Hf2MgSi2 (Immm)

This crystal was derived from Hf2AlSi2 (Immm) by replacing Al by Mg.

How was it computed?
We optimised the atoms and lattice with plane-wave r2SCAN in VASP, keeping the symmetry. We then ran RPA@r2SCAN (VASP) on the result. For comparison we relaxed it with the machine-learned potential PET-OMat-S.

Computing times, on virtual CPUs of a shared AMD EPYC server
Method | k-points | One run
r2SCAN (VASP) | 11×11×11 | not given
r2SCAN (GPAW) | 11×11×11 | 3.6 min on 8 CPUs
SCAN+rVV10 (VASP) | 11×11×11 | not given
RPA@r2SCAN (VASP) | n/a | not given
PET-OMat-S | n/a | under 1 s on 1 CPU
One run is the wall time to compute the 5-atom cell from scratch, at fixed geometry with those k-points, plus any analysis of its bands, orbitals and charges, which differs between methods. The RPA's time for a cell covers about twenty starts of its program, on the primitive cell and several k-meshes, which count as one run.

The RPA's numerical error is about 5 meV per atom in a crystal with a clear gap and 15 in one without, or at times three times that, so it doesn't resolve smaller differences. The density of states is a broadened average over interpolated bands, and can be 20% or more from the value at the Fermi level itself.

Where are the atoms?
Orthorhombic, Immm (No. 71), with a = 3.958 Å, b = 5.586 Å, c = 7.862 Å
Mg 2b (1/2, 0, 0)
Si 4g (0, 0.288, 0)
Hf 4i (0, 0, 0.297)

What is known of its stability?
At 0 K, PET-OMat-S finds no imaginary vibration in a supercell of 40 atoms.

What does the calculation predict?
Property | r2SCAN | RPA@r2SCAN | PET-OMat-S
Formation energy (eV/atom) | −0.583 | −0.492 | −0.542
Volume per atom (Å³) | 17.38 | n/a | 17.62
Bulk modulus (GPa) | n/a | n/a | 124
Density of states at E_F (states/eV per atom) | 0.28 | n/a | n/a

It has no band gap in r2SCAN, and the states at the Fermi level are mainly Hf d.